Relaxed structures: In3Al2GaN6

In In3Al2GaN6, one N atom in 24 (site 4 of 4) was replaced by C, S or As. All runs used one cell of 48 atoms, in which the atoms and the lattice relaxed.

C substituting for N (site 4 of 4) in In3Al2GaN6 (Cm), 1 in 24, spin-polarized, relaxed in PBEsol:
48
Lattice="6.6328 1.9119 -5.5055 1.66 -6.6988 -5.5058 -8.2913 -0.955 -5.5056" pbc="T T T"
In 0.003 -5.727 -16.48
N 0.042 -5.716 -14.311
Al -0.005 -3.828 -13.741
N -4.977 -6.702 -11.88
C -3.314 -3.836 -11.881
N 0.009 -3.832 -11.869
N 3.312 -3.83 -11.83
N -1.661 -0.946 -11.829
In -4.969 -4.787 -10.968
In -1.658 -4.768 -10.955
In 1.654 -4.8 -10.986
In 4.984 -4.794 -11.006
In -3.325 -1.925 -10.969
In 0.002 -1.92 -10.992
N 3.345 -1.882 -8.854
N -5.026 -4.766 -8.792
N -1.602 -4.765 -8.781
N 1.661 -4.835 -8.815
N 4.937 -4.779 -8.845
N 6.644 -1.956 -8.842
N -3.319 -1.945 -8.79
N -0.04 -1.89 -8.82
N 1.655 0.91 -8.817
Al 3.32 -5.74 -8.25
Ga 1.664 -2.869 -8.253
Al 4.971 -2.872 -8.303
Al 3.319 -0.004 -8.257
Ga -3.319 -5.739 -8.241
Al 0.007 -5.746 -8.238
Al -4.979 -2.868 -8.245
Al -1.656 -2.866 -8.242
Ga -3.322 0.007 -8.232
Al 0.001 -0.002 -8.244
N 0.01 -5.752 -6.371
N -4.988 -2.865 -6.378
N -1.653 -2.862 -6.375
N 0.006 -0.007 -6.375
N 3.322 -0.001 -6.386
N 1.654 -2.872 -6.334
N -3.312 0.003 -6.312
In -3.322 -3.808 -5.511
In -0.008 -3.837 -5.5
In -4.984 -0.959 -5.485
In -1.643 -0.96 -5.481
In 1.67 -0.95 -5.49
N -1.694 -0.935 -3.312
N 1.697 -0.931 -3.316
Ga -0.001 -1.916 -2.741

S substituting for N (site 4 of 4) in In3Al2GaN6 (Cm), 1 in 24, relaxed in PBEsol:
48
Lattice="6.6802 1.9283 -5.5448 1.6699 -6.749 -5.545 -8.3525 -0.9631 -5.5471" pbc="T T T"
N 0.046 -5.758 -14.41
Al -0.019 -3.872 -13.818
N -5.007 -6.756 -11.98
S -3.334 -3.868 -11.93
N 0.03 -3.859 -11.946
N 3.332 -3.834 -11.927
N -1.663 -0.962 -11.927
In 1.704 -4.84 -11.073
In 5.006 -4.806 -11.134
In -0.004 -1.938 -11.067
In -1.649 0.962 -11.063
In -1.434 -4.943 -10.914
N 1.675 -4.872 -8.881
N 4.968 -4.807 -8.935
N 6.689 -1.979 -8.931
N -0.045 -1.904 -8.882
N 3.37 -1.89 -8.945
N 1.667 0.916 -8.88
N -5.079 -4.799 -8.819
N -1.606 -4.804 -8.799
N -3.351 -1.958 -8.819
Al 5.002 -2.89 -8.631
Ga -3.349 -5.797 -8.297
Al 0.034 -5.805 -8.279
Al 3.339 -5.782 -8.315
Al -5.039 -2.877 -8.29
Al -1.663 -2.88 -8.296
Ga 1.669 -2.897 -8.324
Ga -3.335 0.031 -8.268
Al 0.004 -0.004 -8.299
Al 3.345 0.003 -8.326
N 0.033 -5.808 -6.414
N -5.054 -2.873 -6.425
N -1.684 -2.892 -6.433
N 1.644 -2.875 -6.396
N 0.005 -0.006 -6.424
N 3.324 0.011 -6.448
N -3.328 -0.025 -6.349
In -0.031 -3.866 -5.587
In -3.379 -3.816 -5.59
In -5.025 -0.963 -5.522
In -1.633 -0.997 -5.527
In 1.675 -0.951 -5.532
In 3.11 -3.983 -5.396
In 4.988 -0.713 -5.391
N -1.706 -0.944 -3.338
N 1.708 -0.933 -3.342
Ga -0.005 -1.926 -2.766

As substituting for N (site 4 of 4) in In3Al2GaN6 (Cm), 1 in 24, relaxed in PBEsol:
48
Lattice="6.6888 1.9313 -5.5456 1.671 -6.7577 -5.5464 -8.3662 -0.964 -5.5514" pbc="T T T"
N 0.038 -5.766 -14.403
Al -0.024 -3.878 -13.802
N -5.041 -6.782 -11.987
As -3.331 -3.884 -11.92
N 0.064 -3.881 -11.93
N 3.338 -3.826 -11.93
N -1.665 -0.935 -11.932
In 5.01 -4.807 -11.151
In 1.725 -4.856 -11.076
In -0.026 -1.949 -11.086
In -1.652 0.964 -11.047
In -1.432 -4.954 -10.887
N 4.976 -4.829 -8.967
N 6.709 -1.972 -8.962
N 3.354 -1.883 -8.99
N 1.68 -4.88 -8.887
N -0.052 -1.904 -8.896
N 1.661 0.927 -8.895
N -5.11 -4.815 -8.794
N -1.587 -4.823 -8.758
N -3.362 -1.927 -8.796
Al 5.003 -2.892 -8.652
Ga -3.36 -5.795 -8.301
Al 0.039 -5.816 -8.267
Al 3.343 -5.791 -8.315
Al -5.052 -2.877 -8.301
Al -1.674 -2.882 -8.301
Ga 1.67 -2.898 -8.333
Al 0.002 -0.003 -8.303
Al 3.345 0.006 -8.339
Ga -3.344 0.032 -8.248
N 3.316 0.041 -6.466
N 0.043 -5.823 -6.402
N -5.09 -2.86 -6.435
N -1.696 -2.903 -6.435
N 1.612 -2.885 -6.413
N 0.019 -0.013 -6.425
N -3.301 -0.05 -6.33
In -0.041 -3.876 -5.603
In -3.414 -3.803 -5.619
In 1.702 -0.967 -5.552
In -1.614 -1.012 -5.528
In -5.037 -0.94 -5.54
In 3.108 -3.98 -5.386
In 4.986 -0.719 -5.387
N 1.708 -0.937 -3.361
N -1.701 -0.947 -3.343
Ga -0.003 -1.931 -2.761
